Relaxed structures: TiTaSi4

One point defect at a time was put into TiTaSi4: Si vacancy (site 1 of 4); Ta-on-Ti antisite; Ti-on-Ta antisite. The perfect cell has 30 atoms. Its lattice was held, and the atoms relaxed.

A neutral Si vacancy (site 1 of 4) in TiTaSi4 (Amm2), 30-atom cell, relaxed in PBEsol:
29
Lattice="-3.5743 -1.7638 -6.776 3.5743 1.7638 -6.776 3.5743 -7.0553 0" pbc="T T T"
Ta 1.76 -3.5 -12.118
Si 1.787 -5.288 -10.107
Si -0.002 -3.516 -10.106
Si 3.574 -3.528 -10.121
Si 1.784 -1.736 -10.07
Si 0.018 -0.007 -10.085
Ti 3.528 -5.261 -8.156
Ti 3.621 -1.794 -8.156
Ti 0 -5.292 -8.142
Ti -0.037 -1.795 -8.142
Si 5.365 -3.58 -7.654
Si 1.783 -3.476 -7.654
Si 1.808 -7.054 -7.619
Si -1.808 -3.529 -7.619
Si 0.172 -0.008 -6.25
Si 3.402 0.008 -6.25
Si -0.004 -7.046 -6.019
Si 0.004 -3.537 -6.019
Si 3.574 -3.528 -6.036
Ta -1.787 -1.764 -5.369
Ta 1.814 -5.319 -5.342
Ta 5.358 -5.264 -5.314
Ta 1.791 -1.791 -5.314
Si 1.79 -7.083 -3.294
Si 3.576 -5.303 -3.33
Si 1.787 -3.532 -3.331
Si -0.018 -1.756 -3.309
Si 1.787 0 -3.331
Ti 3.612 -7.025 -1.366

A neutral Ta-on-Ti antisite in TiTaSi4 (Amm2), 30-atom cell, relaxed in PBEsol:
30
Lattice="-3.5743 -1.7638 -6.776 3.5743 1.7638 -6.776 3.5743 -7.0553 0" pbc="T T T"
Ta 1.793 -3.531 -12.114
Si 3.575 -7.034 -10.154
Si -0.001 -3.549 -10.154
Si 1.787 -5.292 -10.109
Si 3.573 -3.532 -10.115
Si 1.803 -1.766 -10.134
Ti 0.001 -5.283 -8.188
Ti 3.573 -5.3 -8.188
Ta 0 -1.764 -8.206
Ti 3.556 -1.766 -8.177
Si 5.361 -3.528 -7.668
Si 1.776 -7.028 -7.641
Si -1.802 -3.554 -7.635
Si 1.798 -3.555 -7.641
Si 1.802 0.026 -7.635
Si -0.002 -7.059 -6.038
Si 3.573 -7.045 -6.016
Si 0.002 -3.538 -6.016
Si 3.577 -3.524 -6.038
Si 3.574 0 -6.014
Ta 1.787 -5.292 -5.328
Ta 5.356 -5.288 -5.338
Ta -1.776 -1.76 -5.329
Ta 1.776 -1.767 -5.329
Si 1.771 0.002 -3.358
Si 1.796 -7.055 -3.323
Si 3.575 -5.287 -3.339
Si 1.779 -3.528 -3.323
Si 0 -1.764 -3.333
Ti 0.018 0.002 -1.4

A neutral Ti-on-Ta antisite in TiTaSi4 (Amm2), 30-atom cell, relaxed in PBEsol:
30
Lattice="-3.5743 -1.7638 -6.776 3.5743 1.7638 -6.776 3.5743 -7.0553 0" pbc="T T T"
Ta 1.787 -3.535 -12.118
Si 1.786 -5.296 -10.104
Si 0.007 -3.528 -10.118
Si 3.574 -3.528 -10.125
Si 1.788 -1.748 -10.139
Si 0.012 -0.001 -10.146
Ti 0 -5.292 -8.174
Ti 3.576 -5.293 -8.179
Ti 0.009 -1.761 -8.176
Ti 3.573 -1.762 -8.179
Si 1.783 -3.53 -7.656
Si 5.366 -3.525 -7.656
Si 1.788 -7.066 -7.629
Si -1.788 -3.518 -7.629
Si 1.787 0 -7.628
Si 3.574 -3.528 -6.05
Si 0.009 -7.077 -6.021
Si -0.009 -3.506 -6.021
Si -0.014 -0.022 -6.017
Si 3.589 0.022 -6.017
Ti -1.787 -1.764 -5.357
Ta 1.787 -5.285 -5.342
Ta 5.348 -5.293 -5.336
Ta 1.801 -1.762 -5.336
Si 1.786 -7.071 -3.363
Si -0.012 -1.763 -3.37
Si 3.567 -5.291 -3.342
Si 1.788 -3.523 -3.328
Si 1.787 0 -3.326
Ti 3.566 -7.058 -1.4
